Relaxed structures: CaF2

In CaF2, one Ca atom in 8 was replaced by Cr or Zn. All runs used one cell of 24 atoms, in which the atoms and the lattice relaxed.

CaF2 (Fm-3m), relaxed in AM05 (VASP):
{"group": "Fm-3m", "cell": {"a": 5.456}, "sites": [["Ca", "4a", 0, 0, 0], ["F", "8c", 0.25, 0.25, 0.25]]}

Cr substituting for Ca in CaF2 (Fm-3m), 1 in 8, spin-polarized, relaxed in HSE06 (our DFT code):
{"group": "Immm", "cell": {"a": 7.496, "b": 7.904, "c": 10.931}, "sites": [["Ca", "2b", 0, 0.5, 0.5], ["Ca", "2c", 0, 0, 0.5], ["Ca", "2d", 0, 0.5, 0], ["Ca", "8k", 0.25, 0.25, 0.25], ["Cr", "2a", 0, 0, 0], ["F", "8l", 0, 0.2641, 0.3774], ["F", "8l", 0, 0.269, 0.1287], ["F", "8m", 0.2184, 0, 0.1185], ["F", "8m", 0.2381, 0, 0.3708]]}

Cr substituting for Ca in CaF2 (Fm-3m), 1 in 8, spin-polarized, relaxed in PBEsol (our DFT code):
{"group": "Immm", "cell": {"a": 7.421, "b": 7.849, "c": 10.845}, "sites": [["Ca", "2b", 0, 0.5, 0.5], ["Ca", "2c", 0, 0, 0.5], ["Ca", "2d", 0, 0.5, 0], ["Ca", "8k", 0.25, 0.25, 0.25], ["Cr", "2a", 0, 0, 0], ["F", "8l", 0, 0.2641, 0.3778], ["F", "8l", 0, 0.27, 0.1292], ["F", "8m", 0.2171, 0, 0.1181], ["F", "8m", 0.2379, 0, 0.3702]]}

Cr substituting for Ca in CaF2 (Fm-3m), 1 in 8, spin-polarized, relaxed in r2SCAN (our DFT code):
{"group": "Immm", "cell": {"a": 7.464, "b": 7.843, "c": 10.869}, "sites": [["Ca", "2b", 0, 0.5, 0.5], ["Ca", "2c", 0, 0, 0.5], ["Ca", "2d", 0, 0.5, 0], ["Ca", "8k", 0.25, 0.25, 0.25], ["Cr", "2a", 0, 0, 0], ["F", "8l", 0, 0.2622, 0.3775], ["F", "8l", 0, 0.2667, 0.1282], ["F", "8m", 0.2202, 0, 0.1186], ["F", "8m", 0.2398, 0, 0.3707]]}

Cr substituting for Ca in CaF2 (Fm-3m), 1 in 8, spin-polarized, relaxed in r2SCAN+rVV10 (our DFT code):
{"group": "Immm", "cell": {"a": 7.439, "b": 7.801, "c": 10.822}, "sites": [["Ca", "2b", 0, 0.5, 0.5], ["Ca", "2c", 0, 0, 0.5], ["Ca", "2d", 0, 0.5, 0], ["Ca", "8k", 0.25, 0.25, 0.25], ["Cr", "2a", 0, 0, 0], ["F", "8l", 0, 0.2613, 0.3776], ["F", "8l", 0, 0.2654, 0.1277], ["F", "8m", 0.2214, 0, 0.1188], ["F", "8m", 0.2407, 0, 0.3708]]}

Cr substituting for Ca in CaF2 (Fm-3m), 1 in 8, spin-polarized, relaxed in LDA (CP2K):
{"group": "Immm", "cell": {"a": 7.361, "b": 7.727, "c": 10.714}, "sites": [["Ca", "2b", 0, 0.5, 0.5], ["Ca", "2c", 0, 0, 0.5], ["Ca", "2d", 0, 0.5, 0], ["Ca", "8k", 0.25, 0.25, 0.25], ["Cr", "2a", 0, 0, 0], ["F", "8l", 0, 0.2611, 0.3778], ["F", "8l", 0, 0.265, 0.1276], ["F", "8m", 0.2199, 0, 0.1181], ["F", "8m", 0.241, 0, 0.3705]]}

Zn substituting for Ca in CaF2 (Fm-3m), 1 in 8, relaxed in HSE06 (our DFT code):
{"group": "F-43m", "cell": {"a": 10.906}, "sites": [["Ca", "4c", 0.25, 0.25, 0.25], ["Ca", "24f", 0, 0, 0.253], ["F", "16e", 0.112, 0.112, 0.612], ["F", "16e", 0.1136, 0.1136, 0.1136], ["F", "16e", 0.1328, 0.1328, 0.3672], ["F", "16e", 0.1435, 0.1435, 0.8565], ["Zn", "4d", 0.25, 0.25, 0.75]]}

Zn substituting for Ca in CaF2 (Fm-3m), 1 in 8, relaxed in PBEsol (our DFT code):
{"group": "F-43m", "cell": {"a": 10.802}, "sites": [["Ca", "4c", 0.25, 0.25, 0.25], ["Ca", "24f", 0, 0, 0.2527], ["F", "16e", 0.1137, 0.1137, 0.6137], ["F", "16e", 0.1147, 0.1147, 0.1147], ["F", "16e", 0.132, 0.132, 0.368], ["F", "16e", 0.1422, 0.1422, 0.8578], ["Zn", "4d", 0.25, 0.25, 0.75]]}

Zn substituting for Ca in CaF2 (Fm-3m), 1 in 8, relaxed in r2SCAN (our DFT code):
{"group": "F-43m", "cell": {"a": 10.827}, "sites": [["Ca", "4c", 0.25, 0.25, 0.25], ["Ca", "24f", 0, 0, 0.2526], ["F", "16e", 0.1147, 0.1147, 0.6147], ["F", "16e", 0.1154, 0.1154, 0.1154], ["F", "16e", 0.1315, 0.1315, 0.3685], ["F", "16e", 0.142, 0.142, 0.858], ["Zn", "4d", 0.25, 0.25, 0.75]]}

Zn substituting for Ca in CaF2 (Fm-3m), 1 in 8, relaxed in AM05 (VASP):
{"group": "F-43m", "cell": {"a": 10.883}, "sites": [["Ca", "4c", 0.25, 0.25, 0.25], ["Ca", "24f", 0, 0, 0.2529], ["F", "16e", 0.1125, 0.1125, 0.6125], ["F", "16e", 0.1139, 0.1139, 0.1139], ["F", "16e", 0.1325, 0.1325, 0.3675], ["F", "16e", 0.143, 0.143, 0.857], ["Zn", "4d", 0.25, 0.25, 0.75]]}

Zn substituting for Ca in CaF2 (Fm-3m), 1 in 8, relaxed in r2SCAN+rVV10 (our DFT code):
{"group": "F-43m", "cell": {"a": 10.774}, "sites": [["Ca", "4c", 0.25, 0.25, 0.25], ["Ca", "24f", 0, 0, 0.2523], ["F", "16e", 0.1161, 0.1161, 0.6161], ["F", "16e", 0.1162, 0.1162, 0.1162], ["F", "16e", 0.1308, 0.1308, 0.3692], ["F", "16e", 0.1411, 0.1411, 0.8589], ["Zn", "4d", 0.25, 0.25, 0.75]]}

Zn substituting for Ca in CaF2 (Fm-3m), 1 in 8, relaxed in LDA (CP2K):
{"group": "F-43m", "cell": {"a": 10.659}, "sites": [["Ca", "4c", 0.25, 0.25, 0.25], ["Ca", "24f", 0, 0, 0.2519], ["F", "16e", 0.1182, 0.1182, 0.1182], ["F", "16e", 0.1188, 0.1188, 0.6188], ["F", "16e", 0.1294, 0.1294, 0.3706], ["F", "16e", 0.1392, 0.1392, 0.8608], ["Zn", "4d", 0.25, 0.25, 0.75]]}
